Relaxed structures: ScAuSn

Films of ScAuSn with (110) faces were cut to different thicknesses. Each has the bulk's composition, and bare surfaces. The in-plane lattice was held at the bulk's, and all atoms relaxed.

The (110) surface of ScAuSn (F-43m), 4.5 Å film, relaxed in PBEsol (VASP):
6
Lattice="6.4206 0 0 0 4.5401 0 0 0 15.2696" pbc="T T F"
Sn 3.167 2.27 6.383
Au 4.862 0 6.489
Sc 6.417 2.27 6.759
Sc 3.207 0 8.511
Au 1.652 2.27 8.781
Sn 6.378 0 8.887

The (110) surface of ScAuSn (F-43m), 6.8 Å film, relaxed in PBEsol (VASP):
9
Lattice="6.4206 0 0 0 4.5401 0 0 0 17.5391" pbc="T T F"
Sn 3.129 2.27 6.263
Au 4.787 0 6.545
Sc 6.413 2.27 6.587
Sn 0.074 0 8.77
Sc 3.278 0 8.77
Au 1.698 2.27 8.77
Au 4.787 0 10.995
Sc 6.413 2.27 10.952
Sn 3.129 2.27 11.276

The (110) surface of ScAuSn (F-43m), 9.1 Å film, relaxed in PBEsol (VASP):
12
Lattice="6.4206 0 0 0 4.5401 0 0 0 19.8087" pbc="T T F"
Sn 3.104 2.27 6.272
Au 4.76 0 6.58
Sc 6.42 2.27 6.603
Sn 0.06 0 8.746
Sc 3.253 0 8.763
Au 1.664 2.27 8.781
Au 4.874 0 11.028
Sc 0.043 2.27 11.046
Sn 3.27 2.27 11.063
Sc 3.21 0 13.206
Au 1.55 2.27 13.229
Sn 6.315 0 13.537

The (110) surface of ScAuSn (F-43m), 11.3 Å film, relaxed in PBEsol (VASP):
15
Lattice="6.4206 0 0 0 4.5401 0 0 0 22.0783" pbc="T T F"
Sn 3.093 2.27 6.263
Au 4.748 0 6.593
Sc 6.402 2.27 6.576
Sn 0.058 0 8.75
Sc 3.246 0 8.776
Au 1.647 2.27 8.763
Au 4.874 0 11.039
Sc 0.04 2.27 11.039
Sn 3.248 2.27 11.039
Sn 0.058 0 13.329
Sc 3.246 0 13.302
Au 1.647 2.27 13.316
Au 4.748 0 15.485
Sc 6.402 2.27 15.502
Sn 3.093 2.27 15.816
